Relaxed structures: Ag2SnAsSe4

One point defect at a time was put into Ag2SnAsSe4: Se vacancy (next to 3 Ag, 2 As and 1 Sn); Se interstitial. The perfect cell has 32 atoms. Its lattice was held, and the atoms relaxed.

Ag2SnAsSe4 (P1), relaxed in r2SCAN+rVV10:
32
Lattice="2.1784 -5.4545 6.8258 -6.0855 -6.5198 0.0041 1.9543 -7.6209 -6.8107" pbc="T T T"
Se -2.351 -12.242 -6.224
Sn -0.167 -10.59 -5.229
Se -2.376 -8.673 -4.25
Se 1.7 -8.682 -4.248
As -1.923 -13.487 -3.36
As 0.087 -6.959 -3.366
Se -4.39 -11.72 -2.74
Se -0.314 -11.729 -2.738
Ag -2.054 -9.86 -1.76
Ag 2.022 -9.869 -1.758
Ag -0.044 -3.331 -1.766
Se -1.935 -14.523 -1.101
Se -4.001 -7.985 -1.108
Se 0.075 -7.994 -1.106
Ag 0.035 -13.05 0.008
Ag 4.111 -13.059 0.01
Ag -2.032 -6.513 0.001
Ag 2.044 -6.522 0.003
Se -2.239 -11.159 0.594
Se 1.837 -11.168 0.596
Se -0.23 -4.63 0.589
Sn -2.065 -16.035 1.595
Sn -4.131 -9.498 1.587
Sn -0.055 -9.506 1.589
Se -2.264 -7.59 2.569
Se 1.812 -7.599 2.57
As -1.811 -12.404 3.458
As 0.199 -5.875 3.452
Se -4.278 -10.637 4.078
Se -0.202 -10.646 4.08
Ag -1.942 -8.777 5.059
Se 0.187 -6.911 5.712

A neutral Se vacancy (next to 3 Ag, 2 As and 1 Sn) in Ag2SnAsSe4 (P1), 32-atom cell, relaxed in r2SCAN:
31
Lattice="2.2515 -5.5204 6.9203 -6.1623 -6.5408 0.0095 1.9901 -7.6501 -6.8453" pbc="T T T"
Se -2.407 -12.357 -6.359
Sn -0.149 -10.505 -5.174
Se 1.745 -8.737 -4.092
As 0.163 -6.97 -3.369
As -1.768 -13.452 -3.29
Se -4.382 -11.768 -2.789
Se -0.357 -11.604 -2.596
Ag -2.088 -9.77 -1.882
Ag -0.019 -3.408 -1.785
Ag 2.131 -9.752 -1.645
Se -1.831 -14.648 -1.144
Se -0.065 -7.822 -1.098
Se -3.915 -8.388 -0.616
Ag -6.12 -6.624 -0.073
Ag 0.207 -13.177 -0.047
Ag 2.12 -6.852 0.036
Ag -2.162 -6.444 -0.008
Se 1.975 -11.225 0.495
Se -0.242 -4.493 0.653
Se -2.361 -11.52 0.954
Sn 0 -9.611 1.453
Sn -2.011 -16.251 1.612
Sn -4.254 -9.631 1.697
Se -0.341 -14.079 2.516
Se 1.76 -7.792 2.687
Se -1.878 -7.28 2.767
As -1.927 -12.368 3.231
As 0.168 -6.097 3.492
Se -0.299 -10.703 3.973
Ag -2.014 -8.96 5.079
Se 0.298 -6.951 5.756

A neutral Se vacancy (next to 3 Ag, 2 As and 1 Sn) in Ag2SnAsSe4 (P1), 32-atom cell, relaxed in PBEsol:
31
Lattice="2.0572 -5.3834 6.6645 -5.9944 -6.5261 0.0098 1.9195 -7.6172 -6.7503" pbc="T T T"
Se -2.291 -12.323 -6.268
Sn -0.186 -10.519 -5.182
Se 1.68 -8.661 -4.116
As -2.042 -13.346 -3.4
As -0.028 -6.892 -3.407
Se -4.237 -11.75 -2.671
Se -0.389 -11.637 -2.602
Ag -2.077 -9.816 -1.841
Ag -0.063 -3.397 -1.792
Ag 1.898 -9.748 -1.748
Se -2.009 -14.56 -1.197
Se -0.162 -7.856 -1.114
Se -3.944 -8.329 -0.786
Ag 0.004 -13.069 -0.185
Ag 1.941 -6.572 -0.08
Ag -2.164 -6.448 -0.069
Se 1.839 -11.179 0.387
Se -0.163 -4.591 0.615
Se -2.224 -11.304 0.793
Sn -0.043 -9.427 1.389
Sn -2.124 -15.992 1.454
Sn -4.146 -9.471 1.626
Se -0.291 -13.901 2.376
Se 1.768 -7.527 2.488
Se -1.97 -7.311 2.599
As -1.917 -12.201 3.121
As -0.015 -5.918 3.269
Se -0.218 -10.514 3.94
Ag -2.048 -8.773 4.877
Se 0.167 -6.862 5.572
Ag 2.052 -5.414 6.634

A neutral Se vacancy (next to 3 Ag, 2 As and 1 Sn) in Ag2SnAsSe4 (P1), 32-atom cell, relaxed in r2SCAN+rVV10:
31
Lattice="2.1784 -5.4545 6.8258 -6.0855 -6.5198 0.0041 1.9543 -7.6209 -6.8107" pbc="T T T"
Se -2.367 -12.289 -6.331
Sn -0.177 -10.492 -5.194
Se 1.703 -8.699 -4.124
As 0.112 -6.932 -3.375
As -1.869 -13.38 -3.342
Se -4.308 -11.739 -2.761
Se -0.381 -11.584 -2.621
Ag -2.087 -9.767 -1.836
Ag -0.023 -3.399 -1.78
Ag 2.076 -9.784 -1.729
Se -1.919 -14.562 -1.172
Se -0.089 -7.825 -1.107
Se -3.926 -8.354 -0.633
Ag 0.119 -13.108 -0.102
Ag -2.16 -6.417 -0.053
Ag 2.03 -6.679 0.001
Se 1.913 -11.19 0.442
Se -0.202 -4.522 0.649
Se -2.292 -11.401 0.913
Sn 0 -9.515 1.416
Sn -2.055 -16.092 1.547
Sn -4.202 -9.558 1.712
Se -0.315 -13.992 2.477
Se 1.768 -7.682 2.613
Se -1.906 -7.269 2.694
As -1.894 -12.269 3.202
As 0.107 -6.026 3.424
Se -0.257 -10.597 3.953
Ag -2.063 -8.88 4.972
Se 0.242 -6.918 5.684
Ag -3.894 -12.014 6.739

A neutral Se interstitial in Ag2SnAsSe4 (P1), 32-atom cell, relaxed in r2SCAN:
33
Lattice="2.2515 -5.5204 6.9203 -6.1623 -6.5408 0.0095 1.9901 -7.6501 -6.8453" pbc="T T T"
Ag 1.988 -7.679 -6.772
Se -2.263 -12.372 -5.89
Sn -0.069 -10.579 -5.277
Se 1.928 -8.982 -4.433
Se -2.029 -8.97 -4.289
As -2.074 -13.46 -3.697
As -0.057 -6.57 -3.43
Se -0.194 -12.058 -2.765
Se -4.323 -11.678 -2.645
Se 3.09 -12.017 -1.953
Ag -0.091 -3.165 -1.925
Ag -1.963 -9.746 -1.793
Ag 2.112 -9.625 -1.782
Se -4.248 -7.937 -1.411
Se 0.189 -8.168 -0.886
Se -1.875 -14.909 -0.718
Ag -2.084 -6.583 -0.35
Ag -3.932 -13.04 -0.168
Ag 0.158 -13.128 0.036
Se -1.772 -11.173 0.41
Se -0.098 -4.9 1.005
Sn -4.247 -9.407 1.144
Se 2.109 -11.174 1.152
Sn -0.044 -9.376 1.513
Sn -1.921 -15.947 1.715
Se -2.352 -7.43 2.216
Se 2.435 -7.424 2.456
As -1.854 -12.574 3.236
As -0.385 -5.907 3.227
Se -3.21 -10.46 3.57
Se 0.427 -10.676 4.372
Ag -1.915 -8.718 5.015
Se 0.044 -7.419 6.087

A neutral Se interstitial in Ag2SnAsSe4 (P1), 32-atom cell, relaxed in PBEsol:
33
Lattice="2.0572 -5.3834 6.6645 -5.9944 -6.5261 0.0098 1.9195 -7.6172 -6.7503" pbc="T T T"
Se -2.176 -12.299 -5.98
Sn -0.069 -10.544 -5.253
Se 1.871 -8.763 -4.325
Se -1.967 -8.74 -4.31
As -2.114 -13.389 -3.548
As -0.058 -6.796 -3.44
Se -0.263 -11.864 -2.731
Se -4.154 -11.695 -2.603
Se 2.893 -11.815 -1.956
Ag -2.04 -9.849 -1.903
Ag -0.057 -3.339 -1.896
Ag 1.875 -9.505 -1.723
Se -4.091 -8.027 -1.354
Se -1.995 -14.537 -1.038
Se -0.12 -8.105 -0.998
Ag 0.064 -12.966 -0.169
Ag -2.15 -6.401 -0.249
Ag 1.961 -6.447 -0.2
Ag -5.906 -6.587 0.085
Se -1.921 -11.098 0.437
Se -0.024 -4.766 0.734
Se 1.855 -11.152 0.886
Sn -4.09 -9.294 1.128
Sn -2.049 -15.819 1.469
Sn -0.079 -9.29 1.483
Se -2.19 -7.372 2.198
Se 2.015 -7.338 2.347
As -1.837 -12.402 2.983
As -0.262 -5.818 3.144
Se -3.141 -10.261 3.523
Se 0.151 -10.647 4.054
Ag -1.939 -8.606 4.97
Se 0.008 -7.181 5.675

A neutral Se interstitial in Ag2SnAsSe4 (P1), 32-atom cell, relaxed in r2SCAN+rVV10:
33
Lattice="2.1784 -5.4545 6.8258 -6.0855 -6.5198 0.0041 1.9543 -7.6209 -6.8107" pbc="T T T"
Ag -4.11 -14.179 -6.724
Se -2.233 -12.318 -5.895
Sn -0.063 -10.539 -5.257
Se 1.896 -8.902 -4.388
Se -2.003 -8.895 -4.309
As -2.097 -13.403 -3.669
As -0.05 -6.619 -3.422
Se -0.226 -11.975 -2.751
Se -4.258 -11.643 -2.634
Se 3.004 -11.928 -1.969
Ag -0.063 -3.216 -1.909
Ag -1.98 -9.748 -1.834
Ag 1.987 -9.574 -1.753
Se -4.174 -7.932 -1.406
Se 0.074 -8.079 -0.935
Se -1.914 -14.773 -0.815
Ag -2.122 -6.456 -0.319
Ag -3.942 -12.958 -0.191
Ag 0.139 -13.042 -0.038
Se -1.799 -11.105 0.412
Se 2.024 -11.122 1.045
Se -0.085 -4.856 0.956
Sn -4.174 -9.345 1.114
Sn -0.049 -9.3 1.49
Sn -1.97 -15.845 1.613
Se -2.309 -7.401 2.211
Se 2.301 -7.368 2.404
As -1.84 -12.493 3.133
As -0.365 -5.865 3.202
Se -3.186 -10.391 3.525
Se 0.33 -10.62 4.224
Ag -1.923 -8.658 4.959
Se 0.043 -7.36 5.967
